Relaxed structures: SrAuO2

A uniaxial stress strained SrAuO2 along [010]. Positive strain is tensile. Indices refer to the conventional cell of the ordered crystal (C2/m). The atoms and the rest of the lattice relaxed, so that the only stress is the imposed one.

SrAuO2 (C2/m), relaxed in HSE06 (VASP):
{"group": "C2/m", "cell": {"a": 7.086, "b": 9.872, "c": 3.639, "beta": 90.06}, "sites": [["Au", "2c", 0, 0, 0.5], ["Au", "2d", 0, 0.5, 0.5], ["O", "4h", 0, 0.204, 0.5], ["O", "4i", 0.2497, 0, 0.2332], ["Sr", "4e", 0.25, 0.25, 0]]}

SrAuO2 (C2/m), relaxed in PBEsol (VASP):
{"group": "C2/m", "cell": {"a": 7.059, "b": 9.788, "c": 3.605, "beta": 90.05}, "sites": [["Au", "2c", 0, 0, 0.5], ["Au", "2d", 0, 0.5, 0.5], ["O", "4h", 0, 0.2069, 0.5], ["O", "4i", 0.2485, 0.5, 0.774], ["Sr", "4e", 0.25, 0.25, 0]]}

SrAuO2 (C2/m), relaxed in MS-B86bl (VASP):
{"group": "C2/m", "cell": {"a": 7.146, "b": 9.975, "c": 3.688, "beta": 90.06}, "sites": [["Au", "2c", 0, 0, 0.5], ["Au", "2d", 0, 0.5, 0.5], ["O", "4h", 0, 0.2043, 0.5], ["O", "4i", 0.2482, 0.5, 0.7634], ["Sr", "4e", 0.25, 0.25, 0]]}

SrAuO2 (C2/m), relaxed in WC (SIESTA):
{"group": "C2/m", "cell": {"a": 7.062, "b": 9.804, "c": 3.595, "beta": 90.05}, "sites": [["Au", "2c", 0, 0, 0.5], ["Au", "2d", 0, 0.5, 0.5], ["O", "4h", 0, 0.2092, 0.5], ["O", "4i", 0.2481, 0.5, 0.2118], ["Sr", "4e", 0.25, 0.25, 0]]}

SrAuO2 (C2/m), -0.5% uniaxial strain along [010], relaxed in HSE06 (VASP):
{"group": "C2/m", "cell": {"a": 7.096, "b": 9.822, "c": 3.642, "beta": 90.06}, "sites": [["Au", "2c", 0, 0, 0.5], ["Au", "2d", 0, 0.5, 0.5], ["O", "4h", 0, 0.2049, 0.5], ["O", "4i", 0.2496, 0, 0.2346], ["Sr", "4e", 0.25, 0.25, 0]]}

SrAuO2 (C2/m), -0.5% uniaxial strain along [010], relaxed in PBEsol (VASP):
{"group": "C2/m", "cell": {"a": 7.069, "b": 9.739, "c": 3.608, "beta": 90.05}, "sites": [["Au", "2c", 0, 0, 0.5], ["Au", "2d", 0, 0.5, 0.5], ["O", "4h", 0, 0.2079, 0.5], ["O", "4i", 0.2486, 0.5, 0.7726], ["Sr", "4e", 0.25, 0.25, 0]]}

SrAuO2 (C2/m), -0.5% uniaxial strain along [010], relaxed in r2SCAN (VASP):
{"group": "C2/m", "cell": {"a": 7.114, "b": 9.812, "c": 3.631, "beta": 90.06}, "sites": [["Au", "2c", 0, 0, 0.5], ["Au", "2d", 0, 0.5, 0.5], ["O", "4h", 0, 0.2071, 0.5], ["O", "4i", 0.2491, 0.5, 0.7716], ["Sr", "4e", 0.25, 0.25, 0]]}

SrAuO2 (C2/m), -0.5% uniaxial strain along [010], relaxed in MS-B86bl (VASP):
{"group": "C2/m", "cell": {"a": 7.156, "b": 9.924, "c": 3.691, "beta": 90.07}, "sites": [["Au", "2c", 0, 0, 0.5], ["Au", "2d", 0, 0.5, 0.5], ["O", "4h", 0, 0.2052, 0.5], ["O", "4i", 0.2483, 0.5, 0.762], ["Sr", "4e", 0.25, 0.25, 0]]}

SrAuO2 (C2/m), -0.5% uniaxial strain along [010], relaxed in WC (SIESTA):
{"group": "C2/m", "cell": {"a": 7.072, "b": 9.755, "c": 3.599, "beta": 90.04}, "sites": [["Au", "2c", 0, 0, 0.5], ["Au", "2d", 0, 0.5, 0.5], ["O", "4h", 0, 0.2101, 0.5], ["O", "4i", 0.2483, 0.5, 0.2132], ["Sr", "4e", 0.25, 0.25, 0]]}

SrAuO2 (C2/m), -1% uniaxial strain along [010], relaxed in HSE06 (VASP):
{"group": "C2/m", "cell": {"a": 7.107, "b": 9.773, "c": 3.645, "beta": 90.06}, "sites": [["Au", "2c", 0, 0, 0.5], ["Au", "2d", 0, 0.5, 0.5], ["O", "4h", 0, 0.2057, 0.5], ["O", "4i", 0.2495, 0, 0.2359], ["Sr", "4e", 0.25, 0.25, 0]]}

SrAuO2 (C2/m), -1% uniaxial strain along [010], relaxed in PBEsol (VASP):
{"group": "C2/m", "cell": {"a": 7.081, "b": 9.69, "c": 3.611, "beta": 90.05}, "sites": [["Au", "2c", 0, 0, 0.5], ["Au", "2d", 0, 0.5, 0.5], ["O", "4h", 0, 0.2088, 0.5], ["O", "4i", 0.2487, 0.5, 0.7709], ["Sr", "4e", 0.25, 0.25, 0]]}

SrAuO2 (C2/m), -1% uniaxial strain along [010], relaxed in r2SCAN (VASP):
{"group": "C2/m", "cell": {"a": 7.126, "b": 9.763, "c": 3.635, "beta": 90.06}, "sites": [["Au", "2c", 0, 0, 0.5], ["Au", "2d", 0, 0.5, 0.5], ["O", "4h", 0, 0.208, 0.5], ["O", "4i", 0.2492, 0.5, 0.7701], ["Sr", "4e", 0.25, 0.25, 0]]}

SrAuO2 (C2/m), -1% uniaxial strain along [010], relaxed in MS-B86bl (VASP):
{"group": "C2/m", "cell": {"a": 7.167, "b": 9.874, "c": 3.694, "beta": 90.08}, "sites": [["Au", "2c", 0, 0, 0.5], ["Au", "2d", 0, 0.5, 0.5], ["O", "4h", 0, 0.2061, 0.5], ["O", "4i", 0.2484, 0.5, 0.7606], ["Sr", "4e", 0.25, 0.25, 0]]}

SrAuO2 (C2/m), -1% uniaxial strain along [010], relaxed in WC (SIESTA):
{"group": "C2/m", "cell": {"a": 7.082, "b": 9.706, "c": 3.602, "beta": 90.05}, "sites": [["Au", "2c", 0, 0, 0.5], ["Au", "2d", 0, 0.5, 0.5], ["O", "4h", 0, 0.2111, 0.5], ["O", "4i", 0.2483, 0.5, 0.2147], ["Sr", "4e", 0.25, 0.25, 0]]}

SrAuO2 (C2/m), -1.5% uniaxial strain along [010], relaxed in HSE06 (VASP):
{"group": "C2/m", "cell": {"a": 7.118, "b": 9.724, "c": 3.648, "beta": 90.07}, "sites": [["Au", "2c", 0, 0, 0.5], ["Au", "2d", 0, 0.5, 0.5], ["O", "4h", 0, 0.2066, 0.5], ["O", "4i", 0.2494, 0, 0.2374], ["Sr", "4e", 0.25, 0.25, 0]]}

SrAuO2 (C2/m), -1.5% uniaxial strain along [010], relaxed in PBEsol (VASP):
{"group": "C2/m", "cell": {"a": 7.092, "b": 9.642, "c": 3.615, "beta": 90.06}, "sites": [["Au", "2c", 0, 0, 0.5], ["Au", "2d", 0, 0.5, 0.5], ["O", "4h", 0, 0.2097, 0.5], ["O", "4i", 0.2488, 0.5, 0.7693], ["Sr", "4e", 0.25, 0.25, 0]]}

SrAuO2 (C2/m), -1.5% uniaxial strain along [010], relaxed in r2SCAN (VASP):
{"group": "C2/m", "cell": {"a": 7.137, "b": 9.714, "c": 3.638, "beta": 90.06}, "sites": [["Au", "2c", 0, 0, 0.5], ["Au", "2d", 0, 0.5, 0.5], ["O", "4h", 0, 0.2089, 0.5], ["O", "4i", 0.2493, 0.5, 0.7685], ["Sr", "4e", 0.25, 0.25, 0]]}

SrAuO2 (C2/m), -1.5% uniaxial strain along [010], relaxed in MS-B86bl (VASP):
{"group": "C2/m", "cell": {"a": 7.177, "b": 9.824, "c": 3.698, "beta": 90.08}, "sites": [["Au", "2c", 0, 0, 0.5], ["Au", "2d", 0, 0.5, 0.5], ["O", "4h", 0, 0.207, 0.5], ["O", "4i", 0.2485, 0.5, 0.7592], ["Sr", "4e", 0.25, 0.25, 0]]}

SrAuO2 (C2/m), -1.5% uniaxial strain along [010], relaxed in WC (SIESTA):
{"group": "C2/m", "cell": {"a": 7.094, "b": 9.657, "c": 3.606, "beta": 90.04}, "sites": [["Au", "2c", 0, 0, 0.5], ["Au", "2d", 0, 0.5, 0.5], ["O", "4h", 0, 0.212, 0.5], ["O", "4i", 0.2485, 0.5, 0.2164], ["Sr", "4e", 0.25, 0.25, 0]]}

SrAuO2 (C2/m), -1.5% uniaxial strain along [010], other dimensions held, relaxed in HSE06 (VASP):
{"group": "C2/m", "cell": {"a": 7.086, "b": 9.724, "c": 3.639, "beta": 90.06}, "sites": [["Au", "2c", 0, 0, 0.5], ["Au", "2d", 0, 0.5, 0.5], ["O", "4h", 0, 0.2065, 0.5], ["O", "4i", 0.2494, 0, 0.2339], ["Sr", "4e", 0.25, 0.25, 0]]}

SrAuO2 (C2/m), -1.5% uniaxial strain along [010], other dimensions held, relaxed in PBEsol (VASP):
{"group": "C2/m", "cell": {"a": 7.059, "b": 9.642, "c": 3.605, "beta": 90.05}, "sites": [["Au", "2c", 0, 0, 0.5], ["Au", "2d", 0, 0.5, 0.5], ["O", "4h", 0, 0.2096, 0.5], ["O", "4i", 0.2488, 0.5, 0.7729], ["Sr", "4e", 0.25, 0.25, 0]]}

SrAuO2 (C2/m), -1.5% uniaxial strain along [010], other dimensions held, relaxed in r2SCAN (VASP):
{"group": "C2/m", "cell": {"a": 7.104, "b": 9.714, "c": 3.629, "beta": 90.06}, "sites": [["Au", "2c", 0, 0, 0.5], ["Au", "2d", 0, 0.5, 0.5], ["O", "4h", 0, 0.2088, 0.5], ["O", "4i", 0.2493, 0.5, 0.7718], ["Sr", "4e", 0.25, 0.25, 0]]}

SrAuO2 (C2/m), -1.5% uniaxial strain along [010], other dimensions held, relaxed in MS-B86bl (VASP):
{"group": "C2/m", "cell": {"a": 7.147, "b": 9.824, "c": 3.688, "beta": 90.07}, "sites": [["Au", "2c", 0, 0, 0.5], ["Au", "2d", 0, 0.5, 0.5], ["O", "4h", 0, 0.2069, 0.5], ["O", "4i", 0.2485, 0.5, 0.7623], ["Sr", "4e", 0.25, 0.25, 0]]}

SrAuO2 (C2/m), -1.5% uniaxial strain along [010], other dimensions held, relaxed in WC (SIESTA):
{"group": "C2/m", "cell": {"a": 7.06, "b": 9.657, "c": 3.596, "beta": 90.05}, "sites": [["Au", "2c", 0, 0, 0.5], ["Au", "2d", 0, 0.5, 0.5], ["O", "4h", 0, 0.2119, 0.5], ["O", "4i", 0.2484, 0.5, 0.2128], ["Sr", "4e", 0.25, 0.25, 0]]}
